Ag2InNiF8 (P2/m)

The starting structure is a calculated one from the Alexandria database (agm004910220).

Structure relaxed by rev-vdW-DF2 in the program VASP. Also run on that structure: r2SCAN+rVV10 (VASP) and MS1 (VASP).

Computing times, on virtual CPUs of a shared Intel Xeon server
Method | k-points | One run
rev-vdW-DF2 (VASP) | 6×5×6 | not given
r2SCAN+rVV10 (VASP) | 6×5×6 | not given
MS1 (VASP) | 6×5×6 | not given
HSE06 (VASP) | 3×3×3 | not given
PBEsol+DMFT (w2dynamics) | 8×8×6 | 14 min on 8 CPUs
One run is the wall time to compute the 12-atom cell from scratch, at fixed geometry with those k-points, plus any analysis of its bands, orbitals and charges, which differs between methods. DMFT's k-points and times are for primitive cells, which can have fewer atoms, and one run covers its bands and all the iterations of its loop.

The relaxed crystal lies within 0.1 Å of the higher symmetry Cmmm. In a test of crystals so near a higher symmetry, about one in twenty had stopped over 1 meV per atom short of its minimum. rev-vdW-DF2 often misses the gap of magnetic compounds like this one. MS1 is a meta-GGA “made simple”, with one fitted parameter. The density of states is a broadened average over interpolated bands, and can be 20% or more from the value at the Fermi level itself. The spins were started parallel, and another order may lie lower.

The crystal is monoclinic (P2/m). Its primitive cell in extended XYZ format, in Å:
12
Lattice="5.1961 0 0.155 0 6.466 0 -0.2696 0 5.1737" pbc="T T T"
F 1.187 0 1.31
F 3.739 0 4.019
F 1.046 3.233 1.157
F 3.88 3.233 4.172
F 1.517 1.525 3.556
F 3.41 4.941 1.773
F 3.41 1.525 1.773
F 1.517 4.941 3.556
Ni 2.463 0 2.664
Ag 0 1.483 0
Ag 0 4.983 0
In 2.463 3.233 2.664

Property | Method and value
Formation energy (eV/atom) | rev-vdW-DF2 gives −1.760
Spin moment per atom (μB) | rev-vdW-DF2 gives 0.09, r2SCAN+rVV10 gives 0.08, MS1 gives 0.08
Volume per atom (Å³) | rev-vdW-DF2 gives 14.51
Density of states within 0.4 eV of E_F (states/eV per atom) | rev-vdW-DF2 gives 0.51, r2SCAN+rVV10 gives 0.39, MS1 gives 0.30

It has no band gap in rev-vdW-DF2, and the states at the Fermi level are mainly Ag d, F p and Ni d. Dynamical mean-field theory (PBEsol+DMFT in w2dynamics; U = 8.9 eV and J = 0.93 eV on Ni d; a static U of 12 eV on F p) describes the paramagnet at 600 K. Such results depend on U and J, and some true Mott insulators stay metals. The paramagnet is a metal whose carriers scatter off the localised d electrons of Ni, so no mass enhancement is given. It has unscreened d moments of up to 1.9 μB.